TaRhRuCu (F-43m)

TaRhRuCu was built from TaRhCoCu (F-43m) by replacing Co by Ru.

r2SCAN: meta-GGA DFT (our DFT code), gave the structure
HSE06: hybrid DFT (our DFT code), relaxed for itself
PBEsol: plane-wave DFT (our DFT code), relaxed for itself
PET-OMat-S: machine-learned potential, relaxed for itself

Computing times, on virtual CPUs of a shared Intel Xeon server
Method | k-points | One run
r2SCAN (our DFT code) | 11×11×11 | 57 s on 1 CPU
r2SCAN (VASP) | 11×11×11 | not given
PBEsol (our DFT code) | 11×11×11 | 36 s on 1 CPU
OFR2 (VASP) | 11×11×11 | not given
r2SCAN+rVV10 (our DFT code) | 11×11×11 | 46 s on 1 CPU
HSE06 (our DFT code) | 9×9×9 | 76 s on 4 CPUs
HISS (our DFT code) | 9×9×9 | 81 s on 4 CPUs
PET-OMat-S | n/a | under 1 s on 1 CPU
One run is the wall time to compute the 4-atom cell from scratch, at fixed geometry with those k-points, plus any analysis of its bands, orbitals and charges, which differs between methods.

A machine-learned potential finds that this structure, once disturbed, distorts and gains at least 14 meV per atom. The Fermi velocity is from interpolated bands, which at times puts it 10 to 20% too low. HSE06 tends to make a metal's bands too wide and its moments too large, so a GGA is often nearer to measurement. The density of states is a broadened average over interpolated bands, and can be 20% or more from the value at the Fermi level itself.

The crystal is cubic (F-43m). Its primitive cell in extended XYZ format, in Å:
4
Lattice="0 3.0501 3.0501 3.0501 0 3.0501 3.0501 3.0501 0" pbc="T T T"
Ru 4.575 4.575 4.575
Cu 3.05 3.05 3.05
Rh 1.525 1.525 1.525
Ta 0 0 0

Property | r2SCAN | HSE06 | PBEsol | PET-OMat-S
Formation energy (eV/atom) | −0.308 | −0.418 | −0.249 | −0.248
Volume per atom (Å³) | 14.19 | 14.15 | 13.99 | 14.50
Bulk modulus (GPa) | n/a | 250 | 254 | 214
Density of states at E_F (states/eV per atom) | 1.05 | 0.52 | 1.09 | n/a
Shear modulus (GPa) | n/a | 88 | 67 | 48
Highest phonon at Γ (cm⁻¹) | n/a | 206 | 203 | 192
Mean Fermi velocity (10⁵ m/s) | 2.8 | 5.2 | 2.7 | n/a

It has no band gap in r2SCAN. It has none in HSE06 or HISS either.

At 0 K, PBEsol finds no imaginary vibration at the zone centre, though PET-OMat-S finds it unstable, with imaginary vibration in a supercell of 32 atoms (down to 49i cm⁻¹).